Relaxed structures: Zn5S3Te2

In Zn5S3Te2, every Zn atom was replaced by Cd or Hg. Each began in the structure of Zn5S3Te2, and the atoms and the lattice relaxed within its symmetry.

Zn5S3Te2 (I-4m2), relaxed in r2SCAN (our DFT code):
{"group": "I-4m2", "cell": {"a": 4.042, "c": 28.038}, "sites": [["S", "2c", 0, 0.5, 0.25], ["S", "4f", 0, 0.5, 0.6612], ["Te", "4f", 0, 0.5, 0.058], ["Zn", "2b", 0, 0, 0.5], ["Zn", "4e", 0, 0, 0.1162], ["Zn", "4e", 0, 0, 0.2943]]}

Zn5S3Te2 (I-4m2), relaxed in PBEsol (our DFT code):
{"group": "I-4m2", "cell": {"a": 4.012, "c": 27.879}, "sites": [["S", "2c", 0, 0.5, 0.25], ["S", "4f", 0, 0.5, 0.6611], ["Te", "4f", 0, 0.5, 0.0579], ["Zn", "2b", 0, 0, 0.5], ["Zn", "4e", 0, 0, 0.1162], ["Zn", "4e", 0, 0, 0.2944]]}

Zn5S3Te2 (I-4m2), relaxed in LDA (CP2K):
{"group": "I-4m2", "cell": {"a": 3.981, "c": 27.639}, "sites": [["S", "2c", 0, 0.5, 0.25], ["S", "4f", 0, 0.5, 0.6613], ["Te", "4f", 0, 0.5, 0.0581], ["Zn", "2b", 0, 0, 0.5], ["Zn", "4e", 0, 0, 0.1165], ["Zn", "4e", 0, 0, 0.2942]]}

Cd5S3Te2 (I-4m2), relaxed in r2SCAN (our DFT code):
{"group": "I-4m2", "cell": {"a": 4.386, "c": 30.143}, "sites": [["Cd", "2a", 0, 0, 0], ["Cd", "4e", 0, 0, 0.2057], ["Cd", "4e", 0, 0, 0.3841], ["S", "2d", 0, 0.5, 0.75], ["S", "4f", 0, 0.5, 0.1611], ["Te", "4f", 0, 0.5, 0.5579]]}

Cd5S3Te2 (I-4m2), relaxed in PBEsol (our DFT code):
{"group": "I-4m2", "cell": {"a": 4.338, "c": 29.949}, "sites": [["Cd", "2b", 0, 0, 0.5], ["Cd", "4e", 0, 0, 0.1156], ["Cd", "4e", 0, 0, 0.2945], ["S", "2c", 0, 0.5, 0.25], ["S", "4f", 0, 0.5, 0.6608], ["Te", "4f", 0, 0.5, 0.0578]]}

Cd5S3Te2 (I-4m2), relaxed in LDA (CP2K):
{"group": "I-4m2", "cell": {"a": 4.319, "c": 29.792}, "sites": [["Cd", "2a", 0, 0, 0], ["Cd", "4e", 0, 0, 0.2054], ["Cd", "4e", 0, 0, 0.3847], ["S", "2d", 0, 0.5, 0.75], ["S", "4f", 0, 0.5, 0.1605], ["Te", "4f", 0, 0.5, 0.5576]]}

Hg5S3Te2 (I-4m2), relaxed in r2SCAN (our DFT code):
{"group": "I-4m2", "cell": {"a": 4.418, "c": 30.301}, "sites": [["Hg", "2b", 0, 0, 0.5], ["Hg", "4e", 0, 0, 0.115], ["Hg", "4e", 0, 0, 0.2945], ["S", "2c", 0, 0.5, 0.25], ["S", "4f", 0, 0.5, 0.6606], ["Te", "4f", 0, 0.5, 0.0575]]}

Hg5S3Te2 (I-4m2), relaxed in PBEsol (our DFT code):
{"group": "I-4m2", "cell": {"a": 4.369, "c": 30.159}, "sites": [["Hg", "2b", 0, 0, 0.5], ["Hg", "4e", 0, 0, 0.1149], ["Hg", "4e", 0, 0, 0.2947], ["S", "2c", 0, 0.5, 0.25], ["S", "4f", 0, 0.5, 0.6603], ["Te", "4f", 0, 0.5, 0.0574]]}

Hg5S3Te2 (I-4m2), relaxed in LDA (CP2K):
{"group": "I-4m2", "cell": {"a": 4.345, "c": 29.865}, "sites": [["Hg", "2b", 0, 0, 0.5], ["Hg", "4e", 0, 0, 0.1155], ["Hg", "4e", 0, 0, 0.2945], ["S", "2c", 0, 0.5, 0.25], ["S", "4f", 0, 0.5, 0.6607], ["Te", "4f", 0, 0.5, 0.0577]]}
